Trigonal Zn2NBr from first principles

This crystal was modelled from Co2NCl (P3m1; itself made from ZnO by substitution) by replacing Cl by Br, then replacing Co by Ni, then replacing Ni by Zn.

How was it computed?
The geometry is from PBE (VASP, 520 eV cutoff) under symmetry constraints. Single-point runs followed with r2SCAN (VASP).

Computing times, on virtual CPUs of a shared server
Method | k-points | One run
PBE (VASP) | 12×12×6 | 55 s on 1 CPU
r2SCAN (VASP) | 12×12×6 | 3.4 min on 2 CPUs
One run is the wall time to compute the 4-atom cell from scratch, at fixed geometry with those k-points, plus any analysis of its bands, orbitals and charges, which differs between methods.

The formation energy's elemental references include the Br2 molecule.

Where are the atoms?
The crystal is trigonal (P3m1). Its primitive cell in JSON:
{"lattice_angstrom": [[3.5365, 0.0, 0.0], [-1.7683, 3.0627, 0.0], [0.0, 0.0, 7.2294]], "species": ["N", "Br", "Zn", "Zn"], "fractional": [[0.6667, 0.3333, 0.368], [0.0, 0.0, 0.8888], [0.0, 0.0, 0.3987], [0.6667, 0.3333, 0.1051]]}

What does the calculation predict?
Property | PBE | r2SCAN
Band gap (eV) | 0.16 | 0.43
Formation energy (eV/atom) | −0.180 | n/a
Volume per atom (Å³) | 19.58 | n/a

The PBE gap is so narrow that the bands may be crossed or inverted. The machine-learned potential MACE-MPA-0 has no result, as it relaxes the parent to another structure.

What has been measured?
A sample of this composition has been made, with a cell that fits Pna21 (quoted by Li et al., 2016).